Relaxed structures: Ta2WMo5N8

The amount of V in Ta2WMo5N8 was varied, by putting it in place of one Mo atom (site 4 of 5) in cells of 48 and 16 atoms. In each cell the atoms and the lattice relaxed.

Ta2WMo5N8 (P3m1), relaxed in PBEsol:
{"group": "P3m1", "cell": {"a": 2.845, "c": 22.868}, "sites": [["Mo", "1a", 0, 0, 0.1247], ["Mo", "1a", 0, 0, 0.3771], ["Mo", "1a", 0, 0, 0.626], ["Mo", "1a", 0, 0, 0.7491], ["Mo", "1a", 0, 0, 0.8723], ["N", "1b", "1/3", "2/3", 0.0645], ["N", "1b", "1/3", "2/3", 0.1849], ["N", "1b", "1/3", "2/3", 0.5652], ["N", "1b", "1/3", "2/3", 0.6855], ["N", "1c", "2/3", "1/3", 0.3168], ["N", "1c", "2/3", "1/3", 0.4377], ["N", "1c", "2/3", "1/3", 0.8128], ["N", "1c", "2/3", "1/3", 0.9325], ["Ta", "1a", 0, 0, 0.2509], ["Ta", "1a", 0, 0, 0.9985], ["W", "1a", 0, 0, 0.5015]]}

Ta2WMo5N8 (P3m1), relaxed in HSE06:
{"group": "P3m1", "cell": {"a": 2.838, "c": 22.915}, "sites": [["Mo", "1a", 0, 0, 0.1247], ["Mo", "1a", 0, 0, 0.3774], ["Mo", "1a", 0, 0, 0.626], ["Mo", "1a", 0, 0, 0.7489], ["Mo", "1a", 0, 0, 0.872], ["N", "1b", "1/3", "2/3", 0.065], ["N", "1b", "1/3", "2/3", 0.1843], ["N", "1b", "1/3", "2/3", 0.5659], ["N", "1b", "1/3", "2/3", 0.6849], ["N", "1c", "2/3", "1/3", 0.3176], ["N", "1c", "2/3", "1/3", 0.4371], ["N", "1c", "2/3", "1/3", 0.8134], ["N", "1c", "2/3", "1/3", 0.9317], ["Ta", "1a", 0, 0, 0.2511], ["Ta", "1a", 0, 0, 0.9983], ["W", "1a", 0, 0, 0.5016]]}

Ta2WMo5N8 (P3m1), relaxed in HSE12:
{"group": "P3m1", "cell": {"a": 2.832, "c": 22.905}, "sites": [["Mo", "1a", 0, 0, 0.1247], ["Mo", "1a", 0, 0, 0.3774], ["Mo", "1a", 0, 0, 0.626], ["Mo", "1a", 0, 0, 0.7489], ["Mo", "1a", 0, 0, 0.872], ["N", "1b", "1/3", "2/3", 0.0653], ["N", "1b", "1/3", "2/3", 0.1841], ["N", "1b", "1/3", "2/3", 0.5661], ["N", "1b", "1/3", "2/3", 0.6846], ["N", "1c", "2/3", "1/3", 0.3179], ["N", "1c", "2/3", "1/3", 0.437], ["N", "1c", "2/3", "1/3", 0.8135], ["N", "1c", "2/3", "1/3", 0.9315], ["Ta", "1a", 0, 0, 0.2511], ["Ta", "1a", 0, 0, 0.9983], ["W", "1a", 0, 0, 0.5017]]}

V substituting for Mo (site 4 of 5) in Ta2WMo5N8 (P3m1), 6.67% V, relaxed in r2SCAN:
{"group": "P31m", "cell": {"a": 4.94, "c": 22.982}, "sites": [["Mo", "1a", 0, 0, 0.2487], ["Mo", "1a", 0, 0, 0.3729], ["Mo", "1a", 0, 0, 0.6229], ["Mo", "1a", 0, 0, 0.8763], ["Mo", "2b", "1/3", "2/3", 0.1277], ["Mo", "2b", "1/3", "2/3", 0.2499], ["Mo", "2b", "1/3", "2/3", 0.3733], ["Mo", "2b", "1/3", "2/3", 0.6229], ["Mo", "2b", "1/3", "2/3", 0.8762], ["N", "3c", 0, 0.3333, 0.434], ["N", "3c", 0, 0.3334, 0.9364], ["N", "3c", 0, 0.3334, 0.816], ["N", "3c", 0, 0.3338, 0.3138], ["N", "3c", 0, 0.6666, 0.6832], ["N", "3c", 0, 0.6667, 0.5624], ["N", "3c", 0, 0.6714, 0.0691], ["N", "3c", 0, 0.6728, 0.1856], ["Ta", "1a", 0, 0, 0.0035], ["Ta", "1a", 0, 0, 0.7495], ["Ta", "2b", "1/3", "2/3", 0.0027], ["Ta", "2b", "1/3", "2/3", 0.7495], ["V", "1a", 0, 0, 0.1275], ["W", "1a", 0, 0, 0.4978], ["W", "2b", "1/3", "2/3", 0.498]]}

V substituting for Mo (site 4 of 5) in Ta2WMo5N8 (P3m1), 6.67% V, relaxed in PBEsol:
{"group": "P31m", "cell": {"a": 4.92, "c": 22.803}, "sites": [["Mo", "1a", 0, 0, 0.2489], ["Mo", "1a", 0, 0, 0.3728], ["Mo", "1a", 0, 0, 0.6228], ["Mo", "1a", 0, 0, 0.8762], ["Mo", "2b", "1/3", "2/3", 0.1278], ["Mo", "2b", "1/3", "2/3", 0.25], ["Mo", "2b", "1/3", "2/3", 0.3732], ["Mo", "2b", "1/3", "2/3", 0.6229], ["Mo", "2b", "1/3", "2/3", 0.8761], ["N", "3c", 0, 0.3332, 0.4342], ["N", "3c", 0, 0.3334, 0.8158], ["N", "3c", 0, 0.3334, 0.9366], ["N", "3c", 0, 0.3339, 0.3133], ["N", "3c", 0, 0.6666, 0.6834], ["N", "3c", 0, 0.6667, 0.5621], ["N", "3c", 0, 0.6715, 0.069], ["N", "3c", 0, 0.6729, 0.1859], ["Ta", "1a", 0, 0, 0.0034], ["Ta", "1a", 0, 0, 0.7495], ["Ta", "2b", "1/3", "2/3", 0.0027], ["Ta", "2b", "1/3", "2/3", 0.7495], ["V", "1a", 0, 0, 0.1276], ["W", "1a", 0, 0, 0.4978], ["W", "2b", "1/3", "2/3", 0.498]]}

V substituting for Mo (site 4 of 5) in Ta2WMo5N8 (P3m1), 6.67% V, relaxed in HSE06:
{"group": "P31m", "cell": {"a": 4.909, "c": 22.841}, "sites": [["Mo", "1a", 0, 0, 0.249], ["Mo", "1a", 0, 0, 0.3728], ["Mo", "1a", 0, 0, 0.6226], ["Mo", "1a", 0, 0, 0.8763], ["Mo", "2b", "1/3", "2/3", 0.128], ["Mo", "2b", "1/3", "2/3", 0.2502], ["Mo", "2b", "1/3", "2/3", 0.3731], ["Mo", "2b", "1/3", "2/3", 0.6227], ["Mo", "2b", "1/3", "2/3", 0.8762], ["N", "3c", 0, 0.3333, 0.4335], ["N", "3c", 0, 0.3334, 0.936], ["N", "3c", 0, 0.3335, 0.8165], ["N", "3c", 0, 0.3338, 0.3138], ["N", "3c", 0, 0.6666, 0.6826], ["N", "3c", 0, 0.6667, 0.5626], ["N", "3c", 0, 0.6716, 0.0698], ["N", "3c", 0, 0.673, 0.1854], ["Ta", "1a", 0, 0, 0.0036], ["Ta", "1a", 0, 0, 0.7494], ["Ta", "2b", "1/3", "2/3", 0.0028], ["Ta", "2b", "1/3", "2/3", 0.7494], ["V", "1a", 0, 0, 0.1278], ["W", "1a", 0, 0, 0.4977], ["W", "2b", "1/3", "2/3", 0.4978]]}

V substituting for Mo (site 4 of 5) in Ta2WMo5N8 (P3m1), 6.67% V, relaxed in HSE12:
{"group": "P31m", "cell": {"a": 4.899, "c": 22.83}, "sites": [["Mo", "1a", 0, 0, 0.1237], ["Mo", "1a", 0, 0, 0.3774], ["Mo", "1a", 0, 0, 0.6272], ["Mo", "1a", 0, 0, 0.7509], ["Mo", "2b", "1/3", "2/3", 0.1238], ["Mo", "2b", "1/3", "2/3", 0.3774], ["Mo", "2b", "1/3", "2/3", 0.6269], ["Mo", "2b", "1/3", "2/3", 0.7498], ["Mo", "2b", "1/3", "2/3", 0.872], ["N", "3c", 0, 0.3269, 0.8148], ["N", "3c", 0, 0.3283, 0.93], ["N", "3c", 0, 0.3333, 0.4372], ["N", "3c", 0, 0.3334, 0.3176], ["N", "3c", 0, 0.6662, 0.686], ["N", "3c", 0, 0.6665, 0.1833], ["N", "3c", 0, 0.6666, 0.0642], ["N", "3c", 0, 0.6667, 0.5668], ["Ta", "1a", 0, 0, 0.2506], ["Ta", "1a", 0, 0, 0.9964], ["Ta", "2b", "1/3", "2/3", 0.2506], ["Ta", "2b", "1/3", "2/3", 0.9972], ["V", "1a", 0, 0, 0.8721], ["W", "1a", 0, 0, 0.5024], ["W", "2b", "1/3", "2/3", 0.5023]]}

V substituting for Mo (site 4 of 5) in Ta2WMo5N8 (P3m1), 20% V, relaxed in r2SCAN:
16
Lattice="2.8436 0 0 -1.4218 2.4626 0 0 0 22.8521" pbc="T T T"
N 0 1.642 1.41
Mo 0 0 2.789
N 0 1.642 4.174
Ta 0 0 5.701
N 1.422 0.821 7.231
Mo 0 0 8.615
N 1.422 0.821 10.008
W 0 0 11.492
N 0 1.642 12.961
Mo 0 0 14.368
N 0 1.642 15.723
Mo 0 0 17.227
N 1.422 0.821 18.659
V 0 0 19.938
N 1.422 0.821 21.229
Ta 0 0 22.72

V substituting for Mo (site 4 of 5) in Ta2WMo5N8 (P3m1), 20% V, relaxed in PBEsol:
16
Lattice="2.8321 0 0 -1.4161 2.4527 0 0 0 22.6802" pbc="T T T"
N 0 1.635 1.395
Mo 0 0 2.769
N 0 1.635 4.149
Ta 0 0 5.659
N 1.416 0.818 7.172
Mo 0 0 8.551
N 1.416 0.818 9.939
W 0 0 11.406
N 0 1.635 12.859
Mo 0 0 14.261
N 0 1.635 15.616
Mo 0 0 17.091
N 1.416 0.818 18.513
V 0 0 19.785
N 1.416 0.818 21.067
Ta 0 0 22.55

V substituting for Mo (site 4 of 5) in Ta2WMo5N8 (P3m1), 20% V, relaxed in HSE06:
16
Lattice="2.8259 0 0 -1.413 2.4473 0 0 0 22.7088" pbc="T T T"
N 0 1.632 1.408
Mo 0 0 2.769
N 0 1.632 4.14
Ta 0 0 5.669
N 1.413 0.816 7.199
Mo 0 0 8.568
N 1.413 0.816 9.937
W 0 0 11.427
N 0 1.632 12.894
Mo 0 0 14.282
N 0 1.632 15.623
Mo 0 0 17.114
N 1.413 0.816 18.539
V 0 0 19.803
N 1.413 0.816 21.079
Ta 0 0 22.57

V substituting for Mo (site 4 of 5) in Ta2WMo5N8 (P3m1), 20% V, relaxed in HSE12:
16
Lattice="2.8198 0 0 -1.4099 2.442 0 0 0 22.6912" pbc="T T T"
N 0 1.628 1.41
Mo 0 0 2.766
N 0 1.628 4.132
Ta 0 0 5.665
N 1.41 0.814 7.199
Mo 0 0 8.563
N 1.41 0.814 9.926
W 0 0 11.419
N 0 1.628 12.89
Mo 0 0 14.272
N 0 1.628 15.608
Mo 0 0 17.102
N 1.41 0.814 18.528
V 0 0 19.787
N 1.41 0.814 21.058
Ta 0 0 22.551
